Relaxed structures: Ca2CoPtN

In Ca2CoPtN, every Co atom was replaced by Ni, Cu or Zn. Each began in the structure of Ca2CoPtN, and the atoms and the lattice relaxed within its symmetry.

Ca2CoPtN (P4/mmm), relaxed in optB88-vdW (VASP):
{"group": "P4/mmm", "cell": {"a": 4.981, "c": 3.491}, "sites": [["Ca", "2e", 0, 0.5, 0.5], ["Co", "1a", 0, 0, 0], ["N", "1b", 0, 0, 0.5], ["Pt", "1c", 0.5, 0.5, 0]]}

Ca2CoPtN (P4/mmm), relaxed in mBEEF (VASP):
{"group": "P4/mmm", "cell": {"a": 5.058, "c": 3.44}, "sites": [["Ca", "2e", 0, 0.5, 0.5], ["Co", "1a", 0, 0, 0], ["N", "1b", 0, 0, 0.5], ["Pt", "1c", 0.5, 0.5, 0]]}

Ca2NiPtN (P4/mmm), relaxed in optB88-vdW (VASP):
{"group": "P4/mmm", "cell": {"a": 4.959, "c": 3.545}, "sites": [["Ca", "2e", 0, 0.5, 0.5], ["N", "1b", 0, 0, 0.5], ["Ni", "1a", 0, 0, 0], ["Pt", "1c", 0.5, 0.5, 0]]}

Ca2NiPtN (P4/mmm), relaxed in mBEEF (VASP):
{"group": "P4/mmm", "cell": {"a": 5.026, "c": 3.522}, "sites": [["Ca", "2e", 0, 0.5, 0.5], ["N", "1b", 0, 0, 0.5], ["Ni", "1a", 0, 0, 0], ["Pt", "1c", 0.5, 0.5, 0]]}

Ca2CuPtN (P4/mmm), relaxed in optB88-vdW (VASP):
{"group": "P4/mmm", "cell": {"a": 4.896, "c": 3.712}, "sites": [["Ca", "2e", 0, 0.5, 0.5], ["Cu", "1a", 0, 0, 0], ["N", "1b", 0, 0, 0.5], ["Pt", "1c", 0.5, 0.5, 0]]}

Ca2CuPtN (P4/mmm), relaxed in r2SCAN (our DFT code):
{"group": "P4/mmm", "cell": {"a": 4.897, "c": 3.675}, "sites": [["Ca", "2e", 0, 0.5, 0.5], ["Cu", "1a", 0, 0, 0], ["N", "1b", 0, 0, 0.5], ["Pt", "1c", 0.5, 0.5, 0]]}

Ca2CuPtN (P4/mmm), relaxed in mBEEF (VASP):
{"group": "P4/mmm", "cell": {"a": 4.949, "c": 3.71}, "sites": [["Ca", "2e", 0, 0.5, 0.5], ["Cu", "1a", 0, 0, 0], ["N", "1b", 0, 0, 0.5], ["Pt", "1c", 0.5, 0.5, 0]]}

Ca2CuPtN (P4/mmm), relaxed in HSE06 (our DFT code):
{"group": "P4/mmm", "cell": {"a": 4.909, "c": 3.714}, "sites": [["Ca", "2e", 0, 0.5, 0.5], ["Cu", "1a", 0, 0, 0], ["N", "1b", 0, 0, 0.5], ["Pt", "1c", 0.5, 0.5, 0]]}

Ca2ZnPtN (P4/mmm), unstable to distortion according to a learned potential, relaxed in optB88-vdW (VASP):
{"group": "P4/mmm", "cell": {"a": 4.856, "c": 3.881}, "sites": [["Ca", "2e", 0, 0.5, 0.5], ["N", "1b", 0, 0, 0.5], ["Pt", "1c", 0.5, 0.5, 0], ["Zn", "1a", 0, 0, 0]]}

Ca2ZnPtN (P4/mmm), unstable to distortion according to a learned potential, relaxed in r2SCAN (our DFT code):
{"group": "P4/mmm", "cell": {"a": 4.862, "c": 3.826}, "sites": [["Ca", "2e", 0, 0.5, 0.5], ["N", "1b", 0, 0, 0.5], ["Pt", "1c", 0.5, 0.5, 0], ["Zn", "1a", 0, 0, 0]]}

Ca2ZnPtN (P4/mmm), unstable to distortion according to a learned potential, relaxed in mBEEF (VASP):
{"group": "P4/mmm", "cell": {"a": 4.927, "c": 3.839}, "sites": [["Ca", "2e", 0, 0.5, 0.5], ["N", "1b", 0, 0, 0.5], ["Pt", "1c", 0.5, 0.5, 0], ["Zn", "1a", 0, 0, 0]]}

Ca2ZnPtN (P4/mmm), unstable to distortion according to a learned potential, relaxed in HSE06 (our DFT code):
{"group": "P4/mmm", "cell": {"a": 4.87, "c": 3.883}, "sites": [["Ca", "2e", 0, 0.5, 0.5], ["N", "1b", 0, 0, 0.5], ["Pt", "1c", 0.5, 0.5, 0], ["Zn", "1a", 0, 0, 0]]}
